Cubic NbCu3 from first principles

This crystal was built from NbZn3 (Pm-3m) by replacing Zn by Cu.

Method
PBEsol: plane-wave DFT (VASP), gave the structure

Computing times, on virtual CPUs of a shared Intel Xeon server
Method | k-points | One run
PBEsol (VASP) | 10×10×10 | 30 s on 1 CPU
One run is the wall time to compute the 4-atom cell from scratch, at fixed geometry with those k-points, plus any analysis of its bands, orbitals and charges, which differs between methods.

A machine-learned potential finds that this structure, once disturbed, distorts and gains at least 207 meV per atom. PBEsol: This metal's shear constants change too much with the k-mesh or smearing to give. The Fermi velocity is from interpolated bands, which at times puts it 10 to 20% too low. The density of states is a broadened average over interpolated bands, and can be 20% or more from the value at the Fermi level itself.

Properties
Property | PBEsol
Formation energy (eV/atom) | 0.363
Volume per atom (Å³) | 13.41
Bulk modulus (GPa) | 166
Density of states at E_F (states/eV per atom) | 1.72
Highest phonon at Γ (cm⁻¹) | 197
Mean Fermi velocity (10⁵ m/s) | 2.0

It has no band gap in PBEsol, and the states at the Fermi level are mainly Nb d and Cu d.

Stability
At 0 K, PBEsol finds no imaginary vibration at the zone centre. In PBEsol it is unstable against its elements.

Structure
The crystal is cubic (Pm-3m). Its primitive cell in JSON:
{"lattice_angstrom": [[3.7716, 0.0, 0.0], [0.0, 3.7716, 0.0], [0.0, 0.0, 3.7716]], "species": ["Cu", "Cu", "Cu", "Nb"], "fractional": [[0.5, 0.0, 0.5], [0.0, 0.5, 0.5], [0.5, 0.5, 0.0], [0.0, 0.0, 0.0]]}